Relaxed structures: MgSiO3

In MgSiO3, every Mg atom was replaced by Zn or Sn. Each began in the structure of MgSiO3, and the atoms and the lattice relaxed within its symmetry.

MgSiO3 (P21/c), relaxed in r2SCAN+rVV10:
{"group": "P2_1/c", "cell": {"a": 9.358, "b": 8.771, "c": 5.149, "beta": 103.44}, "sites": [["Mg", "4e", 0.2513, 0.1544, 0.5363], ["Mg", "4e", 0.2564, 0.5137, 0.5444], ["O", "4e", 0.1067, 0.7179, 0.4883], ["O", "4e", 0.1226, 0.0021, 0.3032], ["O", "4e", 0.1341, 0.1602, 0.8218], ["O", "4e", 0.3658, 0.5172, 0.2563], ["O", "4e", 0.3764, 0.1608, 0.2543], ["O", "4e", 0.3931, 0.6915, 0.8418], ["Si", "4e", 0.043, 0.6586, 0.7472], ["Si", "4e", 0.4458, 0.6628, 0.173]]}

ZnSiO3 (Pbcm), relaxed in PBEsol:
{"group": "Pbcm", "cell": {"a": 9.354, "b": 10.911, "c": 5.488}, "sites": [["O", "4c", 0.0032, 0.75, 0], ["O", "4c", 0.4983, 0.75, 0], ["O", "4d", 0.1429, 0.5834, 0.75], ["O", "4d", 0.1458, 0.0891, 0.75], ["O", "4d", 0.3544, 0.5859, 0.25], ["O", "4d", 0.3567, 0.0865, 0.25], ["Si", "4d", 0.0008, 0.6692, 0.75], ["Si", "4d", 0.4986, 0.6692, 0.25], ["Zn", "8e", 0.25, 0.0014, 0.5001]]}

SnSiO3 (P2/c), relaxed in PBEsol:
{"group": "P2/c", "cell": {"a": 5.346, "b": 4.751, "c": 5.394, "beta": 103.77}, "sites": [["O", "2c", 0, 0.5, 0], ["O", "4g", 0.2604, 0.1092, 0.8391], ["Si", "2e", 0, 0.2963, 0.75], ["Sn", "2f", 0.5, 0.2228, 0.25]]}

SnSiO3 (P2/c), relaxed in r2SCAN+rVV10:
{"group": "P2/c", "cell": {"a": 5.324, "b": 4.73, "c": 5.355, "beta": 103.41}, "sites": [["O", "2c", 0, 0.5, 0], ["O", "4g", 0.259, 0.1069, 0.8384], ["Si", "2e", 0, 0.2955, 0.75], ["Sn", "2f", 0.5, 0.2223, 0.25]]}
